HgTa2O6 (Imm2)

This crystal was modelled from ZnTa2O6 (Imm2) by replacing Zn by Hg.

The geometry is from HSE06 (our DFT code, 420 eV cutoff) under symmetry constraints. Values from r2SCAN (our DFT code), the machine-learned potential MACE-MPA-0 and r2SCAN+rVV10 (our DFT code) follow a separate relaxation.

Computing times, on virtual CPUs of a shared AMD EPYC server
Method | k-points | One run
HSE06 (our DFT code) | 7×7×7 | 72 s on 4 CPUs
HSE06 (VASP) | 3×3×3 | not given
r2SCAN (our DFT code) | 7×7×7 | 73 s on 1 CPU
r2SCAN+rVV10 (our DFT code) | 7×7×7 | 43 s on 1 CPU
DD-PBE0 (our DFT code) | 4×4×4 | 56 s on 1 CPU
MACE-MPA-0 | n/a | under 1 s on 1 CPU
One run is the wall time to compute the 9-atom cell from scratch, at fixed geometry with those k-points, plus any analysis of its bands, orbitals and charges, which differs between methods. One run of DD-PBE0 (our DFT code) leaves out the run for its permittivity. Semilocal runs correct the energies, forces and stresses of HSE06 (VASP) for a coarse k-mesh, and a single run's time leaves them out.

Spin-orbit coupling is left out of the properties listed below, though the crystal holds Hg.

Property | HSE06 | r2SCAN | MACE-MPA-0 | r2SCAN+rVV10
Band gap (eV) | 3.28 | 2.20 | n/a | 2.24
Formation energy (eV/atom) | −2.311 | −2.459 | −2.395 | −2.498
Volume per atom (Å³) | 13.01 | 13.07 | 13.51 | 12.95
Harmonic-mean electron mass (m_e) | n/a | 0.581 | n/a | 0.587
Harmonic-mean hole mass (m_e) | n/a | 2.41 | n/a | 2.36
Highest TO phonon at Γ (cm⁻¹) | n/a | n/a | 876 | n/a

In HSE06 the gap is nearly direct; the conduction edge is mainly Hg s and O p.

At 0 K, PBEsol in our DFT code finds it unstable against strain.

The crystal is orthorhombic (Imm2). Its primitive cell in extended XYZ format, in Å:
9
Lattice="-2.8088 3.8595 2.7011 2.8088 -3.8595 2.7011 2.8088 3.8595 -2.7011" pbc="T T T"
O 0 0 2.342
O 2.809 0 0.599
O -1.472 2.274 1.645
O 4.281 1.585 -1.057
O 1.472 2.274 1.645
O 1.337 1.585 -1.057
Hg 0 0 0.152
Ta 2.809 1.891 0.18
Ta 0 1.968 2.881

Ta has 6 O at 1.94 to 2.04 Å; Hg has 5 O at 2.19 to 2.40 Å.